Relaxed structures: CaMg4Pd2

In CaMg4Pd2, one Mg atom in 16 was replaced by Al, Cd or Sn. All runs used one cell of 28 atoms, in which the atoms and the lattice relaxed.

CaMg4Pd2 (P42/mnm), relaxed in PBEsol:
{"group": "P4_2/mnm", "cell": {"a": 8.124, "c": 4.395}, "sites": [["Ca", "2a", 0, 0, 0], ["Mg", "8i", 0.0851, 0.3333, 0.5], ["Pd", "4f", 0.2328, 0.7672, 0.5]]}

CaMg4Pd2 (P42/mnm), relaxed in HSE06:
{"group": "P4_2/mnm", "cell": {"a": 8.237, "c": 4.396}, "sites": [["Ca", "2a", 0, 0, 0], ["Mg", "8i", 0.0846, 0.3333, 0.5], ["Pd", "4f", 0.232, 0.768, 0.5]]}

CaMg4Pd2 (P42/mnm), relaxed in HSE12s:
{"group": "P4_2/mnm", "cell": {"a": 8.323, "c": 4.318}, "sites": [["Ca", "2a", 0, 0, 0], ["Mg", "8i", 0.0839, 0.3323, 0.5], ["Pd", "4f", 0.2287, 0.7713, 0.5]]}

Al substituting for Mg in CaMg4Pd2 (P42/mnm), 1 in 16, relaxed in r2SCAN:
28
Lattice="0 0 8.8275 8.1642 -0.0236 4.4137 -0.0236 8.0644 4.4137" pbc="T T T"
Mg 2.699 0.659 2.204
Mg 0.733 2.762 2.189
Mg 4.767 1.34 4.414
Pd 2.165 2.163 4.414
Mg 1.283 4.758 4.414
Mg 2.699 0.659 6.623
Pd 6.285 1.876 6.615
Mg 0.733 2.762 6.639
Ca 4.07 4.005 6.626
Pd 1.858 6.076 6.71
Mg 4.78 1.308 8.827
Pd 2.202 2.253 8.827
Mg 6.829 3.31 8.827
Al 1.37 4.699 8.827
Pd 6.028 5.897 8.827
Mg 3.386 6.672 8.827
Ca -0.013 8.051 8.827
Pd 1.858 6.076 10.945
Pd 6.285 1.876 11.04
Ca 4.07 4.005 11.029
Mg 5.403 7.361 11.021
Mg 7.435 5.333 11.091
Ca 8.148 0.012 13.241
Mg 6.854 3.334 13.241
Pd 5.894 5.908 13.241
Mg 3.312 6.72 13.241
Mg 7.435 5.333 15.391
Mg 5.403 7.361 15.462

Al substituting for Mg in CaMg4Pd2 (P42/mnm), 1 in 16, relaxed in PBEsol:
28
Lattice="0 0 8.7922 8.1314 -0.0244 4.3961 -0.0244 8.0177 4.3961" pbc="T T T"
Mg 2.676 0.65 2.195
Mg 0.728 2.739 2.183
Mg 4.746 1.343 4.396
Pd 2.161 2.15 4.396
Mg 1.281 4.727 4.396
Mg 2.676 0.65 6.598
Pd 6.266 1.862 6.588
Mg 0.728 2.739 6.61
Ca 4.053 3.98 6.6
Pd 1.85 6.041 6.683
Mg 4.758 1.307 8.792
Pd 2.198 2.242 8.792
Mg 6.792 3.292 8.792
Al 1.374 4.671 8.792
Pd 6.001 5.862 8.792
Mg 3.383 6.627 8.792
Ca -0.015 8.003 8.792
Pd 1.85 6.041 10.901
Pd 6.266 1.862 10.996
Ca 4.053 3.98 10.984
Mg 7.405 5.312 11.045
Mg 5.386 7.322 10.978
Ca 8.109 0.016 13.188
Mg 6.819 3.318 13.188
Pd 5.866 5.869 13.188
Mg 3.299 6.67 13.188
Mg 7.405 5.312 15.331
Mg 5.386 7.322 15.398

Al substituting for Mg in CaMg4Pd2 (P42/mnm), 1 in 16, relaxed in HSE06:
28
Lattice="0 0 8.8139 8.2189 -0.0187 4.407 -0.0188 8.1248 4.407" pbc="T T T"
Mg 2.715 0.662 2.202
Mg 0.736 2.777 2.182
Mg 4.794 1.359 4.407
Pd 2.185 2.188 4.407
Mg 1.301 4.792 4.407
Mg 2.715 0.662 6.612
Pd 6.334 1.885 6.605
Mg 0.736 2.777 6.632
Ca 4.095 4.039 6.621
Pd 1.867 6.132 6.703
Mg 4.81 1.326 8.814
Pd 2.229 2.281 8.814
Mg 6.872 3.341 8.814
Al 1.379 4.731 8.814
Pd 6.071 5.935 8.814
Mg 3.419 6.714 8.814
Ca -0.006 8.113 8.814
Pd 1.867 6.132 10.925
Pd 6.334 1.885 11.023
Ca 4.095 4.039 11.007
Mg 5.45 7.424 11.001
Mg 7.494 5.383 11.079
Ca 8.205 0.017 13.221
Mg 6.892 3.364 13.221
Pd 5.93 5.951 13.221
Mg 3.339 6.772 13.221
Mg 7.494 5.383 15.363
Mg 5.45 7.424 15.441

Al substituting for Mg in CaMg4Pd2 (P42/mnm), 1 in 16, relaxed in HSE12s:
28
Lattice="0 0 8.7715 8.2434 -0.021 4.3858 -0.021 8.1542 4.3858" pbc="T T T"
Mg 2.722 0.661 2.192
Mg 0.733 2.782 2.168
Mg 4.803 1.363 4.386
Pd 2.196 2.2 4.386
Mg 1.309 4.803 4.386
Mg 2.722 0.661 6.58
Pd 6.357 1.884 6.573
Mg 0.733 2.782 6.603
Ca 4.105 4.054 6.592
Pd 1.866 6.158 6.672
Mg 4.82 1.333 8.772
Pd 2.244 2.295 8.772
Mg 6.888 3.357 8.772
Al 1.386 4.741 8.772
Pd 6.082 5.949 8.772
Mg 3.429 6.735 8.772
Ca -0.011 8.148 8.772
Pd 1.866 6.158 10.872
Mg 5.468 7.452 10.948
Pd 6.357 1.884 10.97
Ca 4.105 4.054 10.952
Mg 7.523 5.406 11.029
Ca 8.23 0.012 13.157
Mg 6.904 3.379 13.157
Pd 5.936 5.963 13.157
Mg 3.351 6.795 13.157
Mg 7.523 5.406 15.286
Mg 5.468 7.452 15.367

Cd substituting for Mg in CaMg4Pd2 (P42/mnm), 1 in 16, relaxed in r2SCAN:
28
Lattice="0 0 8.8493 8.1234 -0.0148 4.4247 -0.0148 8.1679 4.4247" pbc="T T T"
Mg 2.725 0.699 2.228
Mg 0.7 2.741 2.18
Mg 4.741 1.347 4.425
Pd 2.141 2.204 4.425
Mg 1.331 4.799 4.425
Mg 2.725 0.699 6.622
Pd 6.224 1.897 6.627
Pd 1.889 6.287 6.612
Mg 0.7 2.741 6.67
Ca 4.041 4.076 6.655
Mg 4.796 1.311 8.849
Pd 2.224 2.131 8.849
Mg 6.797 3.36 8.849
Cd 1.278 4.756 8.849
Pd 5.962 5.954 8.849
Mg 3.337 6.755 8.849
Ca -0.007 8.164 8.849
Ca 4.041 4.076 11.044
Mg 5.39 7.451 11.037
Pd 6.224 1.897 11.072
Mg 7.42 5.417 11.083
Pd 1.889 6.287 11.087
Mg 6.75 3.398 13.274
Pd 5.915 6.011 13.274
Mg 3.335 6.847 13.274
Ca 0.007 8.158 13.274
Mg 7.42 5.417 15.465
Mg 5.39 7.451 15.511

Cd substituting for Mg in CaMg4Pd2 (P42/mnm), 1 in 16, relaxed in PBEsol:
28
Lattice="0 0 8.8165 8.0777 -0.0139 4.4083 -0.0139 8.1215 4.4083" pbc="T T T"
Mg 2.702 0.694 2.221
Mg 0.698 2.724 2.165
Mg 4.708 1.35 4.408
Pd 2.126 2.195 4.408
Mg 1.33 4.772 4.408
Mg 2.702 0.694 6.596
Pd 6.195 1.884 6.6
Ca 4.014 4.05 6.64
Pd 1.874 6.252 6.59
Mg 0.698 2.724 6.652
Mg 4.775 1.303 8.817
Pd 2.222 2.129 8.817
Mg 6.76 3.337 8.817
Cd 1.263 4.731 8.817
Pd 5.929 5.912 8.817
Mg 3.32 6.701 8.817
Ca 0 8.113 8.817
Pd 6.195 1.884 11.033
Ca 4.014 4.05 10.993
Mg 7.38 5.394 11.044
Pd 1.874 6.252 11.043
Mg 5.368 7.411 10.992
Mg 6.699 3.386 13.225
Pd 5.881 5.981 13.225
Mg 3.319 6.801 13.225
Ca 0.008 8.115 13.225
Mg 7.38 5.394 15.405
Mg 5.368 7.411 15.458

Cd substituting for Mg in CaMg4Pd2 (P42/mnm), 1 in 16, relaxed in HSE06:
28
Lattice="0 0 8.8317 8.185 -0.0104 4.4158 -0.0104 8.2386 4.4158" pbc="T T T"
Mg 2.741 0.701 2.222
Mg 0.7 2.755 2.173
Mg 4.77 1.37 4.416
Pd 2.164 2.227 4.416
Mg 1.357 4.831 4.416
Mg 2.741 0.701 6.609
Pd 6.279 1.909 6.613
Ca 4.068 4.113 6.648
Pd 1.901 6.354 6.592
Mg 0.7 2.755 6.658
Mg 4.828 1.331 8.832
Pd 2.25 2.155 8.832
Mg 6.844 3.397 8.832
Cd 1.286 4.796 8.832
Pd 6.003 6 8.832
Mg 3.368 6.81 8.832
Ca -0.002 8.237 8.832
Ca 4.068 4.113 11.016
Mg 5.443 7.524 11.013
Pd 6.279 1.909 11.05
Mg 7.487 5.477 11.058
Pd 1.901 6.354 11.072
Mg 6.789 3.436 13.247
Pd 5.966 6.06 13.247
Mg 3.378 6.898 13.247
Ca 0.013 8.228 13.247
Mg 7.487 5.477 15.437
Mg 5.443 7.524 15.482

Cd substituting for Mg in CaMg4Pd2 (P42/mnm), 1 in 16, relaxed in HSE12s:
28
Lattice="0 0 8.7946 8.2093 -0.0091 4.3973 -0.0091 8.2655 4.3973" pbc="T T T"
Mg 2.746 0.7 2.213
Mg 0.698 2.759 2.165
Ca 0.006 0 4.397
Mg 4.782 1.378 4.397
Pd 2.177 2.238 4.397
Mg 1.365 4.841 4.397
Mg 2.746 0.7 6.581
Pd 6.303 1.911 6.586
Mg 0.698 2.759 6.63
Ca 4.08 4.127 6.619
Pd 1.903 6.382 6.561
Mg 4.837 1.341 8.795
Pd 2.259 2.163 8.795
Mg 6.861 3.415 8.795
Cd 1.299 4.808 8.795
Pd 6.015 6.016 8.795
Mg 3.381 6.834 8.795
Pd 6.303 1.911 11.003
Ca 4.08 4.127 10.97
Mg 7.514 5.5 11.01
Pd 1.903 6.382 11.028
Mg 5.464 7.554 10.967
Mg 6.806 3.452 13.192
Pd 5.982 6.075 13.192
Mg 3.395 6.917 13.192
Ca 0.014 8.253 13.192
Mg 7.514 5.5 15.374
Mg 5.464 7.554 15.417

Sn substituting for Mg in CaMg4Pd2 (P42/mnm), 1 in 16, relaxed in r2SCAN:
28
Lattice="0 0 8.9014 8.111 -0.0107 4.4507 -0.0106 8.1501 4.4507" pbc="T T T"
Mg 2.725 0.695 2.237
Mg 0.695 2.718 2.214
Mg 4.74 1.352 4.451
Pd 2.138 2.194 4.451
Mg 1.312 4.799 4.451
Mg 2.725 0.695 6.665
Pd 6.21 1.915 6.668
Mg 0.695 2.718 6.688
Ca 4.038 4.074 6.681
Pd 1.882 6.245 6.686
Mg 4.785 1.312 8.901
Pd 2.237 2.159 8.901
Mg 6.789 3.357 8.901
Sn 1.313 4.733 8.901
Pd 6.005 5.961 8.901
Mg 3.375 6.769 8.901
Ca -0.007 8.144 8.901
Pd 6.21 1.915 11.135
Ca 4.038 4.074 11.122
Pd 1.882 6.245 11.117
Mg 5.394 7.443 11.102
Mg 7.394 5.382 11.163
Mg 6.748 3.392 13.352
Pd 5.857 6.006 13.352
Mg 3.29 6.855 13.352
Ca 0.025 8.135 13.352
Mg 7.394 5.382 15.542
Mg 5.394 7.443 15.602

Sn substituting for Mg in CaMg4Pd2 (P42/mnm), 1 in 16, relaxed in PBEsol:
28
Lattice="0 0 8.8568 8.0755 -0.0066 4.4284 -0.0066 8.1102 4.4284" pbc="T T T"
Mg 2.707 0.691 2.225
Mg 0.69 2.694 2.203
Mg 4.716 1.359 4.428
Pd 2.132 2.184 4.428
Mg 1.317 4.772 4.428
Mg 2.707 0.691 6.631
Pd 6.186 1.906 6.634
Ca 4.02 4.056 6.65
Mg 0.69 2.694 6.654
Pd 1.871 6.218 6.657
Mg 4.762 1.316 8.857
Pd 2.227 2.157 8.857
Mg 6.753 3.344 8.857
Sn 1.313 4.713 8.857
Pd 5.979 5.932 8.857
Mg 3.372 6.732 8.857
Ca 0.001 8.098 8.857
Mg 5.385 7.415 11.047
Pd 6.186 1.906 11.079
Ca 4.02 4.056 11.064
Mg 7.366 5.367 11.104
Pd 1.871 6.218 11.056
Mg 6.713 3.381 13.285
Pd 5.838 5.974 13.285
Mg 3.283 6.812 13.285
Ca 0.029 8.096 13.285
Mg 7.366 5.367 15.466
Mg 5.385 7.415 15.523

Sn substituting for Mg in CaMg4Pd2 (P42/mnm), 1 in 16, relaxed in HSE06:
28
Lattice="0 0 8.8967 8.1505 -0.0103 4.4484 -0.0102 8.2126 4.4484" pbc="T T T"
Mg 2.735 0.699 2.234
Mg 0.698 2.738 2.208
Mg 4.757 1.37 4.448
Pd 2.151 2.221 4.448
Mg 1.323 4.835 4.448
Mg 2.735 0.699 6.663
Pd 6.246 1.921 6.663
Mg 0.698 2.738 6.689
Ca 4.052 4.107 6.687
Pd 1.883 6.301 6.688
Mg 4.806 1.325 8.897
Pd 2.26 2.195 8.897
Mg 6.822 3.381 8.897
Sn 1.311 4.771 8.897
Pd 6.037 5.993 8.897
Mg 3.396 6.811 8.897
Ca -0.002 8.202 8.897
Pd 6.246 1.921 11.13
Ca 4.052 4.107 11.106
Pd 1.883 6.301 11.105
Mg 5.428 7.502 11.094
Mg 7.434 5.426 11.161
Mg 6.779 3.417 13.345
Pd 5.878 6.041 13.345
Mg 3.305 6.905 13.345
Ca 0.027 8.2 13.345
Mg 7.434 5.426 15.529
Mg 5.428 7.502 15.596

Sn substituting for Mg in CaMg4Pd2 (P42/mnm), 1 in 16, relaxed in HSE12s:
28
Lattice="0 0 8.8548 8.1737 -0.0148 4.4274 -0.0148 8.2422 4.4274" pbc="T T T"
Mg 2.741 0.697 2.225
Mg 0.695 2.745 2.196
Mg 4.766 1.376 4.427
Pd 2.162 2.236 4.427
Mg 1.326 4.849 4.427
Mg 2.741 0.697 6.63
Pd 6.27 1.917 6.63
Mg 0.695 2.745 6.659
Ca 4.062 4.119 6.657
Pd 1.88 6.33 6.658
Mg 4.818 1.328 8.855
Pd 2.274 2.204 8.855
Mg 6.837 3.393 8.855
Sn 1.322 4.776 8.855
Pd 6.047 6.003 8.855
Mg 3.404 6.828 8.855
Ca -0.008 8.232 8.855
Mg 5.441 7.529 11.042
Pd 6.27 1.917 11.08
Ca 4.062 4.119 11.053
Mg 7.459 5.448 11.114
Pd 1.88 6.33 11.051
Mg 6.793 3.433 13.282
Pd 5.875 6.052 13.282
Mg 3.31 6.931 13.282
Ca 0.018 8.23 13.282
Mg 7.459 5.448 15.45
Mg 5.441 7.529 15.523
